Orthorhombic NaLi3H4 from first principles

The starting structure is that of LiH (Fm-3m), with 1/4 of the Li replaced by Na in one ordered arrangement.

We optimised the atoms and lattice with plane-wave PBE in VASP, keeping the symmetry. We then ran G0W0@PBE (VASP) and mBJ (VASP) on the result. For comparison we relaxed it with the machine-learned potential SevenNet-0+D3(BJ).

Computing times, on virtual CPUs of a shared server
Method | k-points | One run
PBE (VASP) | 9×7×5 | not given
mBJ (VASP) | 9×7×5 | not given
HSE06@PBE (GPAW) | 5×4×3 | 28 s on 1 CPU
G0W0@PBE (VASP) | 4×3×2 | not given
SevenNet-0+D3(BJ) | n/a | under 1 s on 1 CPU
One run is the wall time to compute the 8-atom cell from scratch, at fixed geometry with those k-points, plus any analysis of its bands, orbitals and charges, which differs between methods.

The G0W0@PBE gap is rough, as its k-mesh is coarse.

Property | Method and value
Band gap (eV) | PBE gives 3.33, G0W0@PBE gives 5.29, mBJ gives 5.65
Formation energy (eV/atom) | PBE gives −0.318, SevenNet-0+D3(BJ) gives −0.403
Volume per atom (Å³) | PBE gives 9.63, SevenNet-0+D3(BJ) gives 8.56
Mean static permittivity | PBE gives 38.2
Bulk modulus (GPa) | PBE gives 32, SevenNet-0+D3(BJ) gives 50
Harmonic-mean electron mass (m_e) | PBE gives 0.377, mBJ gives 0.538
Harmonic-mean hole mass (m_e) | PBE gives 0.67
Mean electronic permittivity | PBE gives 3.83
Shear modulus (GPa) | PBE gives 32, SevenNet-0+D3(BJ) gives 37
Debye temperature from elasticity (K) | PBE gives 848, SevenNet-0+D3(BJ) gives 913

In PBE the gap is indirect; the valence edge is mainly H s; the conduction edge is mainly Li p. In Quantum ESPRESSO, PBE gives a mean static permittivity of 41.9.

At 0 K, PBE finds no imaginary vibration at the zone centre.

The crystal is orthorhombic (Pmmm). Its primitive cell in POSCAR format:
NaLi3H4
1.0
0 0 2.9789
-4.2719 0 0
0 -6.0517 0
H Li Na
4 3 1
Direct
0 0.5 0
0.5 0 0.72
0 0.5 0.5
0.5 0 0.28
0.5 0.5 0.7333
0 0 0.5
0.5 0.5 0.2667
0 0 0

Na has 6 H at 2.14 to 2.26 Å; Li has 6 H at 2.00 to 2.20 Å.